Relaxed structures: NiSb2O4

One point defect at a time was put into NiSb2O4: Ni-on-Sb antisite; O interstitial; Cu interstitial. The perfect cell has 28 atoms. Its lattice was held, and the atoms relaxed.

NiSb2O4 (P42/mbc), spin-polarized, not the ground state, relaxed in PBE:
{"group": "P4_2/mbc", "cell": {"a": 8.466, "c": 6.081}, "sites": [["Ni", "4d", 0, 0.5, 0.25], ["O", "8g", 0.176, 0.324, 0.25], ["O", "8h", 0.0964, 0.6359, 0], ["Sb", "8h", 0.1649, 0.8277, 0.5]]}

A neutral Ni-on-Sb antisite in NiSb2O4 (P42/mbc), 28-atom cell, spin-polarized, not the ground state, relaxed in PBE (doubtful):
28
Lattice="0 0 6.0807 8.4662 0 0 0 8.4662 0" pbc="T T T"
O 3.381 1.088 0
Sb 1.415 1.343 0
Sb 5.683 2.876 0
O 7.638 3.18 0
O 0.925 5.218 0
Sb 2.845 5.669 0
Ni 6.579 6.627 0
O 4.998 7.476 0
Ni 4.232 0.003 1.512
O 5.699 1.553 1.532
O 1.47 2.672 1.532
Ni 0.021 4.257 1.522
O 2.688 7.005 1.517
O 7.17 5.857 1.591
O 3.164 0.823 3.04
Sb 7.053 1.447 3.04
Sb 2.825 2.776 3.04
O 7.393 3.427 3.04
O 1.15 5.016 3.04
Sb 5.793 5.722 3.04
Sb 1.327 6.997 3.04
O 5.332 7.684 3.04
O 5.699 1.553 4.549
O 1.47 2.672 4.549
O 7.17 5.857 4.49
Ni 4.232 0.003 4.569
Ni 0.021 4.257 4.559
O 2.688 7.005 4.564

A neutral O interstitial in NiSb2O4 (P42/mbc), 28-atom cell, spin-polarized, not the ground state, relaxed in PBE:
29
Lattice="0 0 6.0807 8.4662 0 0 0 8.4662 0" pbc="T T T"
O 3.55 1.185 0.041
Sb 1.577 1.409 0.041
Sb 5.725 2.621 0.041
O 7.61 3.103 0.041
O 4.502 4.043 0.041
O 0.758 5.394 0.041
Sb 2.746 5.688 0.041
Sb 7.016 7.025 0.041
O 5.056 7.321 0.041
O 5.758 1.418 1.611
O 1.49 2.746 1.564
Ni 0.001 4.252 1.564
O 7.003 5.729 1.599
O 2.681 7.065 1.564
Ni 4.239 8.439 1.584
O 3.118 0.874 3.081
Sb 7.174 1.437 3.081
Sb 2.855 2.835 3.081
O 7.346 3.382 3.081
O 1.156 5.064 3.081
Sb 5.616 5.64 3.081
Sb 1.346 7.038 3.081
O 5.349 7.597 3.081
O 5.758 1.418 4.552
O 1.49 2.746 4.599
Ni 0.001 4.252 4.599
O 7.003 5.729 4.563
O 2.681 7.065 4.599
Ni 4.239 8.439 4.579

A neutral Cu interstitial in NiSb2O4 (P42/mbc), 28-atom cell, spin-polarized, not the ground state, relaxed in PBE:
{"group": "P-4", "cell": {"a": 8.466, "c": 6.081}, "sites": [["Cu", "1c", 0.5, 0.5, 0], ["Ni", "2g", 0, 0.5, 0.4977], ["Ni", "2g", 0, 0.5, 0.999], ["O", "4h", 0.1007, 0.63, 0.249], ["O", "4h", 0.1384, 0.5945, 0.7498], ["O", "4h", 0.1629, 0.3121, 0.9882], ["O", "4h", 0.1695, 0.321, 0.4963], ["Sb", "4h", 0.1597, 0.827, 0.753], ["Sb", "4h", 0.3288, 0.329, 0.7466]]}
